Computed properties of Hf2Ge2TeO (P4mm)

This crystal was built from Zr2Ge2SO (P4mm; itself made from ZrSiS by substitution) by replacing S by Te, then replacing Zr by Hf.

How was it computed?
The DFT code relaxed the cell in PBE, with the DFT code's soft PAW datasets, plane waves to 420 eV, Gaussian smearing of 0.1 eV. A copy was also relaxed with the machine-learned potential MACE-MPA-0.

Computing times, on virtual CPUs of a shared Intel Xeon (Granite Rapids) server
Method | k-points | One run
PBE | 10×10×4 | 90 s on 1 CPU
r2SCAN | 10×10×4 | 2.1 min on 1 CPU
MACE-MPA-0 | n/a | under 1 s on 1 CPU
One run is the wall time to compute the 6-atom cell from scratch, at fixed geometry with those k-points, plus any analysis of its bands, orbitals and charges, which differs between methods.

A machine-learned potential finds that this structure, once disturbed, distorts and gains at least 157 meV per atom. The density of states is a broadened average over interpolated bands, and can be 20% or more from the value at the Fermi level itself.

Where are the atoms?
The crystal is tetragonal (P4mm). Its primitive cell in POSCAR format:
Hf2Ge2TeO
1.0
3.5308 0 0
0 3.5308 0
0 0 8.9489
O Te Ge Hf
1 1 2 2
Direct
0.5 0.5 0.6832
0 0 0.3908
0 0.5 0.9836
0.5 0 0.9836
0 0 0.7333
0.5 0.5 0.2254

What does the calculation predict?
Property | Method and value
Formation energy (eV/atom) | PBE gives −0.846, MACE-MPA-0 gives −0.915
Volume per atom (Å³) | PBE gives 18.59, MACE-MPA-0 gives 18.32
Density of states at E_F (states/eV per atom) | PBE gives 0.15

It has no band gap in PBE, and the states at the Fermi level are mainly Hf d.

What is known of its stability?
At 0 K, MACE-MPA-0 finds it unstable, with imaginary vibration at the zone centre (down to 233i cm⁻¹).